Relaxed structures: Sr3CaS4

In Sr3CaS4, a fraction x of the Sr atoms was replaced by Ba. Every composition used one cell of 8 atoms with 3 of these sites, and the atoms and the lattice relaxed.

Sr3CaS4 (Cmmm), relaxed in HSE06 (VASP):
{"group": "Cmmm", "cell": {"a": 8.428, "b": 11.917, "c": 4.214}, "sites": [["Ca", "2b", 0, 0.5, 0], ["S", "4h", 0.2418, 0.5, 0.5], ["S", "4i", 0, 0.2543, 0], ["Sr", "2a", 0, 0, 0], ["Sr", "4f", 0.25, 0.25, 0.5]]}

Sr3CaS4 (Cmmm), relaxed in PBEsol (Quantum ESPRESSO):
{"group": "Cmmm", "cell": {"a": 8.328, "b": 11.775, "c": 4.164}, "sites": [["Ca", "2b", 0, 0.5, 0], ["S", "4h", 0.2414, 0.5, 0.5], ["S", "4i", 0, 0.2545, 0], ["Sr", "2a", 0, 0, 0], ["Sr", "4f", 0.25, 0.25, 0.5]]}

Sr3CaS4 (Cmmm), relaxed in GAM (VASP):
{"group": "Cmmm", "cell": {"a": 8.501, "b": 12.019, "c": 4.25}, "sites": [["Ca", "2b", 0, 0.5, 0], ["S", "4h", 0.2418, 0.5, 0.5], ["S", "4i", 0, 0.2544, 0], ["Sr", "2a", 0, 0, 0], ["Sr", "4f", 0.25, 0.25, 0.5]]}

Sr3CaS4 (Cmmm), relaxed in WC (SIESTA):
{"group": "Cmmm", "cell": {"a": 8.354, "b": 11.813, "c": 4.177}, "sites": [["Ca", "2b", 0, 0.5, 0], ["S", "4h", 0.2411, 0.5, 0.5], ["S", "4i", 0, 0.2546, 0], ["Sr", "2a", 0, 0, 0], ["Sr", "4f", 0.25, 0.25, 0.5]]}

BaSr2CaS4 (Cmmm), relaxed in PBEsol (Quantum ESPRESSO):
{"group": "Cmmm", "cell": {"a": 8.468, "b": 11.961, "c": 4.223}, "sites": [["Ba", "2a", 0, 0, 0], ["Ca", "2b", 0, 0.5, 0], ["S", "4h", 0.2314, 0.5, 0.5], ["S", "4i", 0, 0.2592, 0], ["Sr", "4f", 0.25, 0.25, 0.5]]}

BaSr2CaS4 (Cmmm), relaxed in GAM (VASP):
{"group": "Cmmm", "cell": {"a": 8.644, "b": 12.214, "c": 4.313}, "sites": [["Ba", "2a", 0, 0, 0], ["Ca", "2b", 0, 0.5, 0], ["S", "4h", 0.2324, 0.5, 0.5], ["S", "4i", 0, 0.2586, 0], ["Sr", "4f", 0.25, 0.25, 0.5]]}

BaSr2CaS4 (Cmmm), relaxed in WC (SIESTA):
{"group": "Cmmm", "cell": {"a": 8.488, "b": 11.992, "c": 4.235}, "sites": [["Ba", "2a", 0, 0, 0], ["Ca", "2b", 0, 0.5, 0], ["S", "4h", 0.2315, 0.5, 0.5], ["S", "4i", 0, 0.2593, 0], ["Sr", "4f", 0.25, 0.25, 0.5]]}

Ba2SrCaS4 (Cmmm), relaxed in GAM (VASP):
{"group": "Cmmm", "cell": {"a": 8.826, "b": 12.463, "c": 4.414}, "sites": [["Ba", "4f", 0.25, 0.25, 0.5], ["Ca", "2b", 0, 0.5, 0], ["S", "4h", 0.243, 0.5, 0.5], ["S", "4i", 0, 0.255, 0], ["Sr", "2a", 0, 0, 0]]}

Ba3CaS4 (Cmmm), relaxed in HSE06 (VASP):
{"group": "Cmmm", "cell": {"a": 8.837, "b": 12.481, "c": 4.416}, "sites": [["Ba", "2a", 0, 0, 0], ["Ba", "4f", 0.25, 0.25, 0.5], ["Ca", "2b", 0, 0.5, 0], ["S", "4h", 0.2343, 0.5, 0.5], ["S", "4i", 0, 0.2591, 0]]}

Ba3CaS4 (Cmmm), relaxed in PBEsol (Quantum ESPRESSO):
{"group": "Cmmm", "cell": {"a": 8.75, "b": 12.358, "c": 4.373}, "sites": [["Ba", "2a", 0, 0, 0], ["Ba", "4f", 0.25, 0.25, 0.5], ["Ca", "2b", 0, 0.5, 0], ["S", "4h", 0.2332, 0.5, 0.5], ["S", "4i", 0, 0.2598, 0]]}

Ba3CaS4 (Cmmm), relaxed in GAM (VASP):
{"group": "Cmmm", "cell": {"a": 8.938, "b": 12.621, "c": 4.466}, "sites": [["Ba", "2a", 0, 0, 0], ["Ba", "4f", 0.25, 0.25, 0.5], ["Ca", "2b", 0, 0.5, 0], ["S", "4h", 0.2342, 0.5, 0.5], ["S", "4i", 0, 0.2592, 0]]}
